Relaxed structures: AgNCO

Sheets with different numbers of (001) layers were taken from layered AgNCO, stacked as in the bulk. Each sheet stands free in vacuum, and its atoms and in-plane lattice relaxed.

A sheet of AgNCO (P21/m), 1 layer, unstable to distortion according to a learned potential, relaxed in r2SCAN+D3(BJ) (our DFT code):
8
Lattice="3.3783 0 0 0 6.0898 0 0 0 20.0494" pbc="T T F"
O 1.657 1.522 6.653
C 2.14 1.522 7.716
N 2.593 1.522 8.842
Ag 0 0 10.025
Ag 0 3.045 10.025
N 0.785 4.567 11.207
C 1.239 4.567 12.334
O 1.721 4.567 13.397

A sheet of AgNCO (P21/m), 1 layer, unstable to distortion according to a learned potential, relaxed in rVV10 (our DFT code):
8
Lattice="3.3605 0 0 0 6.421 0 0 0 20.0494" pbc="T T F"
O 1.909 1.605 6.576
C 2.392 1.605 7.65
N 2.878 1.605 8.775
Ag 0 0 10.025
Ag 0 3.21 10.025
N 0.482 4.816 11.275
C 0.969 4.816 12.399
O 1.452 4.816 13.474

A sheet of AgNCO (P21/m), 1 layer, unstable to distortion according to a learned potential, relaxed in HSE06+D3 (VASP):
8
Lattice="3.6709 0 0 0 6.5538 0 0 0 20.0494" pbc="T T F"
O 1.966 1.638 6.793
C 2.484 1.638 7.843
N 2.987 1.638 8.946
Ag 0 0 10.025
Ag 0 3.277 10.025
N 0.684 4.915 11.103
C 1.187 4.915 12.206
O 1.705 4.915 13.256

A sheet of AgNCO (P21/m), 2 layers, relaxed in r2SCAN+D3(BJ) (our DFT code):
16
Lattice="3.3219 0 0 0 6.0691 0 0 0 25.7036" pbc="T T F"
O 1.448 1.517 6.616
C 1.913 1.517 7.686
N 2.349 1.517 8.821
Ag 3.107 3.05 10.025
Ag 3.107 6.054 10.025
N 0.511 4.552 11.3
O 1.827 1.517 12.202
C 0.959 4.552 12.411
C 2.293 1.517 13.293
O 1.425 4.552 13.502
N 2.741 1.517 14.403
Ag 0.145 0.015 15.679
Ag 0.145 3.019 15.679
N 0.903 4.552 16.883
C 1.339 4.552 18.017
O 1.804 4.552 19.087

A sheet of AgNCO (P21/m), 2 layers, relaxed in rVV10 (our DFT code):
16
Lattice="3.3312 0 0 0 6.3409 0 0 0 25.7036" pbc="T T F"
O 1.894 1.585 6.517
C 2.367 1.585 7.596
N 2.841 1.585 8.726
Ag 3.31 3.192 9.992
Ag 3.31 6.319 9.992
N 0.456 4.756 11.329
O 1.861 1.585 12.162
C 0.931 4.756 12.44
C 2.33 1.585 13.263
O 1.4 4.756 13.542
N 2.805 1.585 14.375
Ag 3.283 0.022 15.711
Ag 3.283 3.149 15.711
N 0.42 4.756 16.978
C 0.894 4.756 18.108
O 1.367 4.756 19.186

A sheet of AgNCO (P21/m), 3 layers, relaxed in r2SCAN+D3(BJ) (our DFT code):
24
Lattice="3.3105 0 0 0 6.1069 0 0 0 31.3577" pbc="T T F"
O 1.307 1.527 6.639
C 1.77 1.527 7.71
N 2.207 1.527 8.844
Ag 2.941 3.069 10.05
Ag 2.941 6.091 10.05
N 0.335 4.58 11.327
O 1.614 1.527 12.204
C 0.786 4.58 12.435
C 2.071 1.527 13.299
O 1.254 4.58 13.526
N 2.509 1.527 14.414
Ag 3.241 0 15.679
Ag 3.241 3.053 15.679
N 0.662 4.58 16.943
O 1.916 1.527 17.832
C 1.099 4.58 18.059
C 2.384 1.527 18.922
O 1.557 4.58 19.153
N 2.836 1.527 20.031
Ag 0.23 0.016 21.308
Ag 0.23 3.038 21.308
N 0.964 4.58 22.513
C 1.4 4.58 23.648
O 1.864 4.58 24.718

A sheet of AgNCO (P21/m), 3 layers, relaxed in rVV10 (our DFT code):
24
Lattice="3.3327 0 0 0 6.3541 0 0 0 31.3577" pbc="T T F"
O 1.771 1.589 6.522
C 2.246 1.589 7.601
N 2.719 1.589 8.731
Ag 3.203 3.198 9.99
Ag 3.203 6.334 9.99
N 0.364 4.766 11.315
O 1.774 1.589 12.163
C 0.849 4.766 12.422
C 2.247 1.589 13.263
O 1.328 4.766 13.519
N 2.718 1.589 14.377
Ag 3.262 0 15.679
Ag 3.262 3.177 15.679
N 0.474 4.766 16.98
O 1.864 1.589 17.838
C 0.945 4.766 18.094
C 2.343 1.589 18.935
O 1.418 4.766 19.194
N 2.828 1.589 20.043
Ag 3.322 0.02 21.368
Ag 3.322 3.157 21.368
N 0.473 4.766 22.626
C 0.946 4.766 23.757
O 1.421 4.766 24.835
